Computed properties of Ba4SrAu (P21/m)

The starting structure is a calculated one from the Alexandria database (agm005882551).

How was it computed?
The geometry is from r2SCAN (our DFT code, 500 eV cutoff) under symmetry constraints. Values from PBEsol (our DFT code) follow a separate relaxation.

Computing times, on virtual CPUs of a shared AMD EPYC server
Method | k-points | One run
r2SCAN (our DFT code) | 4×3×3 | 63 s on 2 CPUs
r2SCAN (VASP) | 4×3×3 | not given
PBEsol (our DFT code) | 4×3×3 | 86 s on 1 CPU
r2SCAN+D4+SOC (our DFT code) | 4×3×3 | 57 s on 6 CPUs
MS0 (VASP) | 4×3×3 | not given
HISS (our DFT code) | 2×2×2 | 76 s on 2 CPUs
HSE06 (our DFT code) | 2×2×2 | 2.1 min on 2 CPUs
One run is the wall time to compute the 12-atom cell from scratch, at fixed geometry with those k-points, plus any analysis of its bands, orbitals and charges, which differs between methods. Semilocal runs correct the energies, forces and stresses of HISS (our DFT code) and HSE06 (our DFT code) for a coarse k-mesh, and a single run's time leaves them out.

What does the calculation predict?
Property | r2SCAN | PBEsol
Formation energy (eV/atom) | −0.234 | −0.205
Volume per atom (Å³) | 54.24 | 49.66
Highest TO phonon at Γ (cm⁻¹) | n/a | 99

It has no band gap in r2SCAN. It has none in HISS or HSE06 either. The machine-learned potential SevenNet-l3i5 has no result, as it relaxes the parent to another structure.

What is known of its stability?
At 0 K, PBEsol finds a vibration that is very soft or unstable.

Where are the atoms?
The crystal is monoclinic (P21/m). Its primitive cell in POSCAR format:
Ba4SrAu
1.0
7.1107 0 0.0203
0 8.7515 0
-2.0856 0 10.4525
Sr Ba Au
2 8 2
Direct
0.215 0.25 0.4359
0.785 0.75 0.5641
0.0961 0.25 0.0445
0.9039 0.75 0.9555
0.7808 0.25 0.6705
0.2192 0.75 0.3295
0.3583 0.5172 0.7953
0.6417 0.4828 0.2047
0.6417 0.0172 0.2047
0.3583 0.9828 0.7953
0.6217 0.25 0.9566
0.3783 0.75 0.0434